Computed properties of Fe6CN2 (P-31m)

The starting structure is a calculated one, made by putting other elements into a structure from the Materials Project or the Crystallography Open Database and relaxing it with the learned potential PET-OMat.

How was it computed?
Structure relaxed by PBEsol in the program VASP. Relaxed separately: the machine-learned potential SevenNet-0.

Computing times, on virtual CPUs of a shared Intel Xeon server
Method | k-points | One run
PBEsol (VASP) | 8×8×8 | not given
OFR2 (VASP) | 8×8×8 | not given
rSCAN (GPAW) | 8×8×8 | 4.4 min on 8 CPUs
SevenNet-0 | n/a | under 1 s on 1 CPU
PBEsol+DMFT (w2dynamics) | 10×12×12 | not given
One run is the wall time to compute the 9-atom cell from scratch, at fixed geometry with those k-points, plus any analysis of its bands, orbitals and charges, which differs between methods. DMFT's k-points and times are for primitive cells, which can have fewer atoms, and one run covers its bands and all the iterations of its loop.

The formation energy's elemental references include diamond-cubic C. The anisotropy is the energy with the spins across an axis, as a mean over such directions, less that with them along it. Here that axis is the crystal's main axis of symmetry. It is the spin-orbit part alone, with no dipolar or shape energy, for a perfectly ordered crystal at 0 K, from the magnetic force theorem on a finer k-mesh than the one listed (in the first method, 16×16×15). In tests on 17 metals, PBEsol gave the measured sign for 16, but came within a factor of two for only 10. Bulk Fe6CN2 was computed with parallel spins. At its relaxed geometry under PBEsol, one antiparallel start ends about 70 meV per magnetic atom higher, and no other order was tried.

What does the calculation predict?
Formation energy (eV/atom): PBEsol gives −0.138, SevenNet-0 gives −0.134
Spin moment per atom (μB): PBEsol gives 0.94
Volume per atom (Å³): PBEsol gives 9.06, SevenNet-0 gives 9.37
Magnetocrystalline anisotropy (positive for an easy axis), in meV/atom: PBEsol gives −0.066

It has no band gap in PBEsol, and the states at the Fermi level are mainly Fe d. In GPAW, PBEsol gives a formation energy of −0.084 eV/atom. rSCAN in the program GPAW disagrees on the spin moment per atom, giving 1.37 μB. LDA in the program GPAW has no result, as it didn't converge within the allowed steps. The hybrid HSE06 in the program VASP has no result, as it failed a test of convergence. Dynamical mean-field theory (PBEsol+DMFT in w2dynamics; U = 7.2 eV and J = 0.82 eV on Fe d; a static U of 6 eV on N p) describes the paramagnet at 600 K. Such results depend on U and J, and some true Mott insulators stay metals. The paramagnet is a metal whose quasiparticles are damped, so its mass enhancement is rough. It has a mass enhancement of 2.5 and unscreened d moments of up to 1.0 μB.

What is known of its stability?
At 0 K, PBEsol finds no imaginary vibration at the zone centre.

Where are the atoms?
The crystal is trigonal (P-31m). Its primitive cell in fractional coordinates:
a, b, c = 4.684, 4.684, 4.289 Å; α, β, γ = 90°, 90°, 120°
C 0 0 0
N 0.3333 0.6667 0.5
N 0.6667 0.3333 0.5
Fe 0.3334 0 0.2518
Fe 0.6666 0 0.7482
Fe 0 0.3334 0.2518
Fe 0 0.6666 0.7482
Fe 0.6666 0.6666 0.2518
Fe 0.3334 0.3334 0.7482